Crystal record: Rb3AgBr2 (I4/mmm)

Rb3AgBr2 was modelled from Cs3AgBr2 (I4/mmm) by replacing Cs by Rb.

We optimised the atoms and lattice with plane-wave HSE06 in VASP, keeping the symmetry. We then ran PBEsol+SOC (GPAW) on the result. For comparison we relaxed it with r2SCAN (VASP) and the machine-learned potential MACE-MPA-0.

Computing times, on virtual CPUs of a shared Intel Xeon server
Method | k-points | One run
HSE06 (VASP) | 3×3×3 | not given
r2SCAN (VASP) | 5×5×5 | not given
PBEsol+SOC (GPAW) | 5×5×5 | 5.5 min on 2 CPUs
rSCAN (Quantum ESPRESSO) | 5×5×5 | not given
MS0 (VASP) | 5×5×5 | not given
MACE-MPA-0 | n/a | under 1 s on 1 CPU
One run is the wall time to compute the 6-atom cell from scratch, at fixed geometry with those k-points, plus any analysis of its bands, orbitals and charges, which differs between methods. Semilocal runs correct the energies, forces and stresses of HSE06 (VASP) for a coarse k-mesh, and a single run's time leaves them out.

The formation energy's elemental references include the Br2 molecule. The HSE06 k-mesh is coarse, which can put its gap about 0.05 eV off.

data_Rb3AgBr2
_symmetry_space_group_name_H-M 'I4/mmm'
_symmetry_Int_Tables_number 139
_cell_length_a 5.032
_cell_length_b 5.032
_cell_length_c 21.395
_cell_angle_alpha 90
_cell_angle_beta 90
_cell_angle_gamma 90
loop_
_atom_site_label
_atom_site_fract_x
_atom_site_fract_y
_atom_site_fract_z
Br1 0 0 0.1671
Ag1 0 0 0.5
Rb1 0 0 0
Rb2 0 0 0.3289

At 0 K, PBEsol in the program VASP finds a vibration that is very soft or unstable, though r2SCAN finds no imaginary vibration at the zone centre.

Property | Method and value
Band gap (eV) | HSE06 gives 2.15, r2SCAN gives 2.02, PBEsol+SOC gives 1.81
Formation energy (eV/atom) | HSE06 gives −1.218, r2SCAN gives −1.310, MACE-MPA-0 gives −1.193
Volume per atom (Å³) | HSE06 gives 45.14, r2SCAN gives 43.26, MACE-MPA-0 gives 44.23
Bulk modulus (GPa) | MACE-MPA-0 gives 10
Harmonic-mean electron mass (m_e) | r2SCAN gives 0.472
Shear modulus (GPa) | MACE-MPA-0 gives 5
Debye temperature from elasticity (K) | MACE-MPA-0 gives 117